BiIn2Sb3Te9 (Cm)

The starting structure is that of Sb2Te3 (R-3m), with 1/3 of the Sb replaced by In and 1/6 of the Sb replaced by Bi in one ordered arrangement.

We optimised the atoms and lattice with plane-wave HSE06+D3 in VASP, keeping the symmetry. We then ran r2SCAN+D3(BJ)-ATM (our DFT code) on the result. For comparison we relaxed it with r2SCAN+D3(BJ) (our DFT code) and rVV10 (our DFT code).

Computing times, on virtual CPUs of a shared Intel Xeon server
Method | k-points | One run
HSE06+D3 (VASP) | 3×3×3 | not given
rVV10 (our DFT code) | 7×7×7 | 5.1 min on 8 CPUs
r2SCAN+D3(BJ) (our DFT code) | 7×7×7 | 2.8 min on 12 CPUs
r2SCAN+D3(BJ)-ATM (our DFT code) | 7×7×7 | 4.4 min on 4 CPUs
One run is the wall time to compute the 15-atom cell from scratch, at fixed geometry with those k-points, plus any analysis of its bands, orbitals and charges, which differs between methods. Semilocal runs correct the energies, forces and stresses of HSE06+D3 (VASP) for a coarse k-mesh, and a single run's time leaves them out.

Spin-orbit coupling is left out of the properties listed below, though the crystal holds Bi, Sb and Te. HSE06+D3 (VASP): In tests on layered crystals, this functional mostly had a layer's own lattice within 1%, but put the layers 2 to 3% too far apart. The HSE06+D3 k-mesh is coarse, which can put its gap about 0.1 eV off. The density of states is a broadened average over interpolated bands, and can be 20% or more from the value at the Fermi level itself.

Monoclinic, Cm (No. 8), with a = 20.661 Å, b = 4.268 Å, c = 14.080 Å, β = 128.9°
In 2a (0.5321, 0, 0.8719), 2a (0.8018, 0, 0.8000)
Sb 2a (0.1971, 0, 0.2003), 2a (0.4696, 0, 0.1310), 2a (0.1381, 0, 0.4665)
Te 2a (0.9540, 0, 0.2610), 2a (0.7126, 0, 0.0714), 2a (0.9965, 0, 0.9893), 2a (0.6215, 0, 0.5960), 2a (0.3788, 0, 0.3959), 2a (0.6651, 0, 0.3314), 2a (0.2912, 0, 0.9301), 2a (0.0453, 0, 0.7452), 2a (0.3338, 0, 0.6773)
Bi 2a (0.8624, 0, 0.5327)

Property | Method and value
Band gap (eV) | HSE06+D3 gives 0.28, r2SCAN+D3(BJ) gives 0.12, r2SCAN+D3(BJ)-ATM gives 0.11, rVV10 gives 0.00
Formation energy (eV/atom) | r2SCAN+D3(BJ) gives −0.236, rVV10 gives −0.172
Volume per atom (Å³) | HSE06+D3 gives 32.19, r2SCAN+D3(BJ) gives 32.68, rVV10 gives 33.95
Density of states within 0.4 eV of E_F (states/eV per atom) | rVV10 gives 0.31